Relaxed structures from a DFT study of C on Ge's site in Ge (Fd-3m); neutral

They can include metastable forms, forms that only their symmetry keeps from distorting, and reference structures, such as a clean host or a free molecule. Many lattices were held, and may come from another functional.

A supercell with the defect (1 C and 63 Ge atoms), relaxed in r2SCAN:
64
Lattice="0 0 11.3609 0 -11.3609 0 11.3609 0 0" pbc="T T T"
C 0.71 -10.651 0.71
Ge 6.392 -10.65 0.71
Ge 3.488 -7.873 0.721
Ge 9.294 -7.873 0.699
Ge 0.711 -4.97 0.71
Ge 6.39 -4.97 0.711
Ge 3.488 -2.066 0.699
Ge 9.294 -2.068 0.72
Ge 10.846 -9.424 1.936
Ge 1.937 -0.516 1.936
Ge 4.97 -9.228 2.132
Ge 2.133 -6.39 2.132
Ge 7.843 -6.422 2.127
Ge 4.939 -3.517 2.127
Ge 10.648 -3.55 2.132
Ge 7.812 -0.712 2.132
Ge 9.295 -10.662 3.487
Ge 3.488 -10.64 3.487
Ge 0.722 -7.874 3.487
Ge 6.396 -7.812 3.549
Ge 3.549 -4.965 3.549
Ge 9.233 -4.976 3.549
Ge 0.698 -2.066 3.487
Ge 6.386 -2.128 3.548
Ge 7.842 -9.235 4.938
Ge 10.654 -6.424 4.938
Ge 2.125 -3.519 4.938
Ge 4.938 -0.708 4.938
Ge 2.133 -9.229 4.97
Ge 4.972 -6.389 4.971
Ge 7.81 -3.551 4.971
Ge 10.649 -0.712 4.971
Ge 0.711 -10.65 6.391
Ge 6.39 -10.652 6.39
Ge 3.549 -7.812 6.395
Ge 9.231 -7.813 6.385
Ge 0.709 -4.972 6.39
Ge 6.39 -4.97 6.39
Ge 3.548 -2.129 6.385
Ge 9.232 -2.129 6.395
Ge 4.938 -9.235 7.842
Ge 10.648 -9.228 7.811
Ge 2.126 -6.424 7.842
Ge 7.809 -6.39 7.809
Ge 4.971 -3.552 7.809
Ge 10.653 -3.52 7.842
Ge 2.133 -0.712 7.811
Ge 7.842 -0.708 7.841
Ge 6.384 -7.812 9.232
Ge 3.548 -4.976 9.232
Ge 9.231 -4.966 9.232
Ge 6.395 -2.129 9.232
Ge 3.487 -10.662 9.295
Ge 9.293 -10.641 9.293
Ge 0.698 -7.874 9.294
Ge 0.721 -2.068 9.293
Ge 7.812 -9.228 10.648
Ge 10.649 -6.389 10.649
Ge 2.133 -3.55 10.648
Ge 4.971 -0.712 10.649
Ge 4.939 -6.422 10.654
Ge 7.842 -3.518 10.654
Ge 1.936 -9.424 10.845
Ge 10.845 -0.516 10.844

A supercell with the defect (1 C and 215 Ge atoms), relaxed in r2SCAN:
216
Lattice="0 0 17.0413 0 -17.0413 0 17.0413 0 0" pbc="T T T"
C 0.713 -16.335 0.707
Ge 6.381 -16.331 0.71
Ge 12.081 -16.331 0.71
Ge 3.477 -13.565 0.722
Ge 14.985 -13.565 0.697
Ge 9.231 -13.495 0.709
Ge 0.711 -10.66 0.71
Ge 6.361 -10.68 0.709
Ge 12.1 -10.68 0.709
Ge 3.548 -7.811 0.709
Ge 9.232 -7.811 0.709
Ge 14.915 -7.811 0.709
Ge 0.711 -4.961 0.71
Ge 6.363 -4.943 0.709
Ge 12.101 -4.941 0.709
Ge 3.48 -2.06 0.7
Ge 9.232 -2.127 0.709
Ge 14.985 -2.058 0.721
Ge 16.533 -15.113 1.929
Ge 1.929 -0.509 1.93
Ge 4.964 -14.906 2.136
Ge 10.653 -14.913 2.128
Ge 2.132 -12.074 2.135
Ge 7.807 -12.073 2.129
Ge 13.539 -12.12 2.124
Ge 4.967 -9.232 2.13
Ge 10.664 -9.242 2.127
Ge 16.333 -9.233 2.128
Ge 2.126 -6.386 2.127
Ge 7.797 -6.376 2.128
Ge 13.494 -6.387 2.129
Ge 4.92 -3.501 2.126
Ge 10.652 -3.546 2.129
Ge 16.326 -3.545 2.135
Ge 7.806 -0.706 2.127
Ge 13.495 -0.713 2.134
Ge 3.477 -16.32 3.477
Ge 9.231 -16.332 3.547
Ge 14.985 -16.344 3.476
Ge 0.722 -13.565 3.477
Ge 12.083 -13.499 3.542
Ge 9.234 -10.654 3.546
Ge 14.918 -10.663 3.542
Ge 0.711 -7.811 3.546
Ge 6.389 -7.809 3.546
Ge 12.075 -7.813 3.546
Ge 3.544 -4.961 3.543
Ge 9.23 -4.968 3.546
Ge 0.698 -2.057 3.476
Ge 6.38 -2.124 3.542
Ge 6.391 -13.491 3.551
Ge 3.551 -10.652 3.55
Ge 14.911 -4.971 3.55
Ge 12.072 -2.131 3.55
Ge 13.539 -14.917 4.921
Ge 16.337 -12.119 4.922
Ge 2.124 -3.5 4.92
Ge 4.919 -0.704 4.92
Ge 2.132 -14.907 4.967
Ge 7.808 -14.912 4.968
Ge 4.97 -12.07 4.972
Ge 10.656 -12.075 4.966
Ge 2.128 -9.232 4.968
Ge 7.811 -9.23 4.969
Ge 13.496 -9.236 4.966
Ge 4.965 -6.384 4.966
Ge 10.65 -6.39 4.969
Ge 16.332 -6.388 4.968
Ge 7.804 -3.544 4.966
Ge 13.49 -3.55 4.972
Ge 10.652 -0.708 4.968
Ge 16.327 -0.713 4.967
Ge 0.71 -16.331 6.381
Ge 6.361 -16.332 6.361
Ge 12.1 -16.332 6.361
Ge 3.551 -13.491 6.39
Ge 9.234 -13.495 6.387
Ge 14.918 -13.499 6.378
Ge 0.711 -10.68 6.361
Ge 6.392 -10.651 6.39
Ge 12.074 -10.653 6.388
Ge 3.548 -7.809 6.388
Ge 9.232 -7.811 6.389
Ge 14.916 -7.813 6.387
Ge 6.39 -4.969 6.387
Ge 12.072 -4.971 6.39
Ge 0.711 -4.942 6.361
Ge 3.544 -2.124 6.378
Ge 9.229 -2.127 6.387
Ge 14.911 -2.131 6.39
Ge 4.966 -14.912 7.81
Ge 10.664 -14.914 7.799
Ge 16.333 -14.913 7.808
Ge 2.128 -12.073 7.81
Ge 7.811 -12.073 7.812
Ge 13.496 -12.075 7.805
Ge 4.968 -9.229 7.812
Ge 10.651 -9.231 7.81
Ge 16.335 -9.242 7.799
Ge 2.126 -6.376 7.798
Ge 7.809 -6.389 7.81
Ge 13.493 -6.391 7.812
Ge 4.965 -3.544 7.805
Ge 10.649 -3.547 7.812
Ge 16.332 -3.546 7.809
Ge 2.127 -0.706 7.807
Ge 7.796 -0.705 7.798
Ge 13.494 -0.708 7.81
Ge 3.548 -16.332 9.23
Ge 9.232 -16.332 9.231
Ge 14.916 -16.332 9.231
Ge 0.711 -13.495 9.23
Ge 6.389 -13.495 9.232
Ge 12.075 -13.495 9.228
Ge 3.548 -10.654 9.232
Ge 9.232 -10.652 9.23
Ge 14.916 -10.654 9.228
Ge 0.712 -7.811 9.231
Ge 6.391 -7.811 9.23
Ge 12.073 -7.811 9.23
Ge 3.548 -4.968 9.228
Ge 9.232 -4.97 9.23
Ge 14.916 -4.969 9.231
Ge 0.711 -2.127 9.23
Ge 6.389 -2.127 9.228
Ge 12.074 -2.127 9.232
Ge 2.126 -14.914 10.655
Ge 7.797 -14.914 10.666
Ge 13.494 -14.912 10.654
Ge 4.965 -12.075 10.658
Ge 10.65 -12.072 10.651
Ge 16.332 -12.073 10.654
Ge 2.126 -9.243 10.666
Ge 7.809 -9.231 10.652
Ge 13.493 -9.23 10.651
Ge 4.968 -6.39 10.651
Ge 10.651 -6.389 10.652
Ge 16.334 -6.376 10.666
Ge 2.128 -3.546 10.654
Ge 7.811 -3.547 10.651
Ge 13.496 -3.545 10.657
Ge 4.966 -0.708 10.653
Ge 10.665 -0.705 10.666
Ge 16.335 -0.706 10.656
Ge 0.711 -16.332 12.081
Ge 6.363 -16.332 12.098
Ge 12.101 -16.332 12.101
Ge 3.544 -13.498 12.081
Ge 9.23 -13.495 12.073
Ge 14.911 -13.491 12.07
Ge 0.711 -10.681 12.099
Ge 6.39 -10.654 12.072
Ge 12.072 -10.651 12.07
Ge 3.548 -7.813 12.073
Ge 9.232 -7.811 12.071
Ge 14.916 -7.81 12.073
Ge 6.392 -4.971 12.07
Ge 12.074 -4.969 12.072
Ge 0.711 -4.942 12.099
Ge 3.551 -2.131 12.071
Ge 9.234 -2.127 12.073
Ge 14.918 -2.124 12.08
Ge 4.92 -14.915 13.541
Ge 10.653 -14.912 13.495
Ge 16.326 -14.906 13.497
Ge 2.124 -12.121 13.542
Ge 7.804 -12.075 13.497
Ge 13.49 -12.07 13.491
Ge 4.965 -9.237 13.497
Ge 10.65 -9.229 13.494
Ge 16.332 -9.232 13.495
Ge 2.129 -6.388 13.495
Ge 7.811 -6.391 13.494
Ge 13.496 -6.384 13.497
Ge 4.97 -3.55 13.491
Ge 10.657 -3.545 13.497
Ge 16.334 -3.501 13.541
Ge 2.133 -0.713 13.498
Ge 7.808 -0.708 13.495
Ge 13.541 -0.705 13.542
Ge 9.232 -16.332 14.914
Ge 6.38 -13.498 14.917
Ge 12.072 -13.491 14.91
Ge 3.544 -10.664 14.917
Ge 9.229 -10.654 14.914
Ge 14.912 -10.651 14.91
Ge 0.711 -7.811 14.914
Ge 6.389 -7.814 14.914
Ge 12.074 -7.809 14.914
Ge 3.552 -4.97 14.91
Ge 9.234 -4.968 14.914
Ge 14.918 -4.961 14.917
Ge 6.391 -2.131 14.91
Ge 12.083 -2.124 14.917
Ge 3.48 -16.341 14.982
Ge 14.985 -16.321 14.984
Ge 0.698 -13.565 14.985
Ge 0.719 -2.061 14.981
Ge 7.806 -14.914 16.335
Ge 13.495 -14.907 16.329
Ge 4.919 -12.121 16.337
Ge 10.652 -12.074 16.333
Ge 16.327 -12.074 16.329
Ge 2.127 -9.234 16.335
Ge 7.796 -9.244 16.336
Ge 13.494 -9.232 16.333
Ge 4.967 -6.388 16.333
Ge 10.665 -6.375 16.336
Ge 16.335 -6.386 16.335
Ge 2.133 -3.544 16.328
Ge 7.808 -3.546 16.333
Ge 13.541 -3.499 16.336
Ge 4.965 -0.713 16.329
Ge 10.655 -0.706 16.335
Ge 1.929 -15.112 16.533
Ge 16.532 -0.509 16.532

A supercell with the defect (1 C and 63 Ge atoms), relaxed in HSE06 with r2SCAN's correction to the forces for the k-mesh:
64
Lattice="0 0 11.3504 0 -11.3504 0 11.3504 0 0" pbc="T T T"
C 0.711 -10.642 0.709
Ge 6.386 -10.641 0.709
Ge 3.484 -7.868 0.719
Ge 9.288 -7.868 0.698
Ge 0.711 -4.966 0.709
Ge 6.386 -4.966 0.709
Ge 3.484 -2.064 0.698
Ge 9.287 -2.065 0.718
Ge 10.838 -9.418 1.932
Ge 1.931 -0.511 1.932
Ge 4.965 -9.219 2.132
Ge 2.13 -6.384 2.132
Ge 7.836 -6.416 2.125
Ge 4.933 -3.513 2.124
Ge 10.638 -3.545 2.131
Ge 7.804 -0.711 2.131
Ge 9.288 -10.652 3.482
Ge 3.484 -10.631 3.482
Ge 0.72 -7.869 3.482
Ge 6.391 -7.805 3.545
Ge 3.547 -4.961 3.545
Ge 9.225 -4.971 3.545
Ge 0.7 -2.064 3.482
Ge 6.38 -2.127 3.544
Ge 7.836 -9.225 4.934
Ge 10.645 -6.416 4.934
Ge 2.124 -3.514 4.934
Ge 4.933 -0.704 4.934
Ge 2.13 -9.218 4.966
Ge 4.967 -6.382 4.968
Ge 7.802 -3.547 4.967
Ge 10.639 -0.71 4.966
Ge 0.711 -10.641 6.384
Ge 6.386 -10.641 6.384
Ge 3.547 -7.805 6.39
Ge 9.225 -7.805 6.378
Ge 0.711 -4.966 6.384
Ge 6.386 -4.966 6.384
Ge 3.547 -2.127 6.378
Ge 9.225 -2.128 6.388
Ge 4.933 -9.226 7.837
Ge 10.638 -9.219 7.805
Ge 2.124 -6.416 7.837
Ge 7.802 -6.383 7.803
Ge 4.966 -3.547 7.803
Ge 10.644 -3.514 7.836
Ge 2.13 -0.711 7.805
Ge 7.835 -0.705 7.836
Ge 6.38 -7.805 9.223
Ge 3.546 -4.971 9.223
Ge 9.225 -4.962 9.223
Ge 6.391 -2.127 9.222
Ge 3.483 -10.653 9.286
Ge 9.287 -10.631 9.285
Ge 0.7 -7.868 9.286
Ge 0.72 -2.065 9.286
Ge 7.804 -9.218 10.64
Ge 4.933 -6.416 10.646
Ge 10.639 -6.384 10.64
Ge 2.13 -3.545 10.64
Ge 7.835 -3.514 10.645
Ge 4.965 -0.71 10.64
Ge 1.931 -9.418 10.839
Ge 10.837 -0.511 10.839

A supercell with the defect (1 C and 63 Ge atoms), relaxed in PBEsol with r2SCAN's correction to the forces for the k-mesh:
64
Lattice="0 0 11.4023 0 -11.4023 0 11.4023 0 0" pbc="T T T"
C 0.716 -10.692 0.71
Ge 6.415 -10.69 0.712
Ge 3.497 -7.907 0.722
Ge 9.335 -7.908 0.701
Ge 0.714 -4.988 0.712
Ge 6.415 -4.988 0.712
Ge 3.497 -2.07 0.704
Ge 9.333 -2.071 0.72
Ge 10.894 -9.468 1.934
Ge 1.935 -0.508 1.937
Ge 4.988 -9.261 2.141
Ge 2.139 -6.413 2.141
Ge 7.873 -6.447 2.133
Ge 10.686 -3.561 2.141
Ge 4.953 -3.527 2.135
Ge 7.839 -0.714 2.14
Ge 3.498 -10.68 3.495
Ge 9.335 -10.701 3.494
Ge 0.724 -7.908 3.494
Ge 0.704 -2.07 3.495
Ge 6.421 -7.841 3.561
Ge 3.562 -4.984 3.562
Ge 9.267 -4.994 3.561
Ge 6.41 -2.136 3.561
Ge 2.14 -9.261 4.989
Ge 7.873 -9.269 4.955
Ge 4.989 -6.412 4.99
Ge 10.695 -6.447 4.955
Ge 7.837 -3.564 4.99
Ge 2.132 -3.528 4.955
Ge 4.954 -0.707 4.956
Ge 10.687 -0.713 4.99
Ge 0.714 -10.69 6.414
Ge 6.415 -10.69 6.414
Ge 3.562 -7.841 6.419
Ge 9.267 -7.841 6.408
Ge 0.713 -4.989 6.413
Ge 6.415 -4.99 6.412
Ge 3.563 -2.138 6.407
Ge 9.266 -2.138 6.417
Ge 10.687 -9.261 7.841
Ge 7.837 -6.412 7.839
Ge 4.989 -3.564 7.838
Ge 2.14 -0.714 7.841
Ge 4.954 -9.267 7.875
Ge 2.132 -6.447 7.875
Ge 10.692 -3.529 7.874
Ge 7.873 -0.708 7.873
Ge 3.497 -10.698 9.332
Ge 9.333 -10.681 9.331
Ge 0.704 -7.907 9.332
Ge 6.41 -7.84 9.266
Ge 3.563 -4.995 9.265
Ge 9.266 -4.985 9.265
Ge 0.72 -2.071 9.331
Ge 6.42 -2.138 9.264
Ge 7.839 -9.261 10.688
Ge 4.954 -6.446 10.696
Ge 10.687 -6.412 10.689
Ge 2.139 -3.56 10.688
Ge 7.872 -3.528 10.694
Ge 4.988 -0.714 10.688
Ge 1.935 -9.465 10.894
Ge 10.891 -0.508 10.894
